Relaxed structures: ScInN2

The outermost plane of Sc on both faces of a (11-20) film of ScInN2 was replaced by Al, Ga or Y. The film has 16 atoms in its cell. They relaxed, at the in-plane lattice that an earlier step gave it.

A (11-20) film of ScInN2, about 7 Å thick, relaxed in PBEsol (VASP):
16
Lattice="5.4611 0 0 0 6.124 0 0 0 18.3029" pbc="T T F"
N 0.755 3.064 6.428
Sc 2.762 3.135 6.507
N 3.313 5.06 6.656
In 5.384 4.927 6.781
In 0.024 2.058 8.158
N 3.304 2.091 8.202
N 0.681 0.036 8.321
Sc 2.783 0.043 8.299
N 0.681 3.098 9.982
Sc 2.783 3.105 10.004
In 0.024 5.121 10.145
N 3.304 5.153 10.101
In 5.384 1.865 11.522
N 3.313 1.998 11.647
Sc 2.762 0.073 11.796
N 0.755 0.002 11.875

A (11-20) film of ScInN2, about 7 Å thick, with Al for the outermost Sc, relaxed in PBEsol (VASP):
16
Lattice="5.4611 0 0 0 6.124 0 0 0 18.4464" pbc="T T F"
N 0.88 3.051 6.6
N 3.337 4.946 6.8
In 5.391 4.866 6.805
Al 2.614 3.305 7.03
In 0.016 2.037 8.247
Sc 2.774 0.068 8.304
N 3.309 2.13 8.278
N 0.684 0.011 8.351
N 0.684 3.073 10.095
Sc 2.774 3.13 10.142
In 0.016 5.099 10.2
N 3.309 5.193 10.169
Al 2.614 0.243 11.416
In 5.391 1.804 11.641
N 3.337 1.884 11.646
N 0.88 6.113 11.846

A (11-20) film of ScInN2, about 7 Å thick, with Ga for the outermost Sc, relaxed in PBEsol (VASP):
16
Lattice="5.4611 0 0 0 6.124 0 0 0 18.4464" pbc="T T F"
N 0.839 3.031 6.569
In 5.396 4.877 6.782
N 3.343 4.985 6.752
Ga 2.612 3.304 7.013
N 0.691 0.005 8.341
Sc 2.775 0.065 8.294
In 0.023 2.034 8.26
N 3.325 2.113 8.315
N 0.691 3.067 10.105
N 3.325 5.175 10.131
Sc 2.775 3.127 10.153
In 0.023 5.096 10.186
Ga 2.612 0.242 11.434
In 5.396 1.815 11.665
N 3.343 1.923 11.694
N 0.839 6.093 11.878

A (11-20) film of ScInN2, about 7 Å thick, with Y for the outermost Sc, relaxed in PBEsol (VASP):
16
Lattice="5.4611 0 0 0 6.124 0 0 0 18.4464" pbc="T T F"
N 0.626 3.038 6.412
Y 2.831 3.055 6.39
N 3.322 5.143 6.657
In 5.396 4.959 6.84
In 0.034 2.069 8.23
N 3.311 2.074 8.3
N 0.69 0.041 8.397
Sc 2.795 0.033 8.366
N 0.69 3.103 10.049
Sc 2.795 3.095 10.08
N 3.311 5.136 10.146
In 0.034 5.131 10.217
In 5.396 1.897 11.606
N 3.322 2.081 11.79
N 0.626 6.1 12.034
Y 2.831 6.117 12.056
